Relaxed structures: MnB4

A uniaxial stress strained MnB4 along [100]. Positive strain is tensile. The atoms and the rest of the lattice relaxed, so that the only stress is the imposed one.

MnB4 (Pnnm), +0.75% uniaxial strain along [100], spin-polarized, relaxed in r2SCAN (VASP):
{"group": "Pnnm", "cell": {"a": 4.63, "b": 5.33, "c": 2.932}, "sites": [["B", "4g", 0.1655, 0.3688, 0], ["B", "4g", 0.2351, 0.6838, 0], ["Mn", "2a", 0, 0, 0]]}

MnB4 (Pnnm), +0.75% uniaxial strain along [100], spin-polarized, relaxed in PBEsol (GPAW):
{"group": "Pnnm", "cell": {"a": 4.606, "b": 5.335, "c": 2.915}, "sites": [["B", "4g", 0.1644, 0.3689, 0], ["B", "4g", 0.2361, 0.6838, 0], ["Mn", "2a", 0, 0, 0]]}

MnB4 (Pnnm), +1.5% uniaxial strain along [100], spin-polarized, relaxed in r2SCAN (VASP):
{"group": "Pnnm", "cell": {"a": 4.664, "b": 5.327, "c": 2.928}, "sites": [["B", "4g", 0.1654, 0.3684, 0], ["B", "4g", 0.2347, 0.6837, 0], ["Mn", "2a", 0, 0, 0]]}

MnB4 (Pnnm), +1.5% uniaxial strain along [100], spin-polarized, relaxed in PBEsol (GPAW):
{"group": "Pnnm", "cell": {"a": 4.641, "b": 5.332, "c": 2.909}, "sites": [["B", "4g", 0.164, 0.3686, 0], ["B", "4g", 0.2357, 0.6836, 0], ["Mn", "2a", 0, 0, 0]]}

MnB4 (Pnnm), +2.25% uniaxial strain along [100], spin-polarized, relaxed in r2SCAN (VASP):
{"group": "Pnnm", "cell": {"a": 4.699, "b": 5.324, "c": 2.924}, "sites": [["B", "4g", 0.1652, 0.3681, 0], ["B", "4g", 0.2344, 0.6835, 0], ["Mn", "2a", 0, 0, 0]]}

MnB4 (Pnnm), +2.25% uniaxial strain along [100], spin-polarized, relaxed in PBEsol (GPAW):
{"group": "Pnnm", "cell": {"a": 4.675, "b": 5.328, "c": 2.903}, "sites": [["B", "4g", 0.1635, 0.3684, 0], ["B", "4g", 0.2355, 0.6835, 0], ["Mn", "2a", 0, 0, 0]]}

MnB4 (Pnnm), +2.25% uniaxial strain along [100], other dimensions held, spin-polarized, relaxed in r2SCAN (VASP):
{"group": "Pnnm", "cell": {"a": 4.699, "b": 5.333, "c": 2.936}, "sites": [["B", "4g", 0.1659, 0.3677, 0], ["B", "4g", 0.234, 0.6833, 0], ["Mn", "2a", 0, 0, 0]]}

MnB4 (Pnnm), +2.25% uniaxial strain along [100], other dimensions held, spin-polarized, relaxed in PBEsol (GPAW):
{"group": "Pnnm", "cell": {"a": 4.675, "b": 5.338, "c": 2.92}, "sites": [["B", "4g", 0.1647, 0.3678, 0], ["B", "4g", 0.2351, 0.6832, 0], ["Mn", "2a", 0, 0, 0]]}
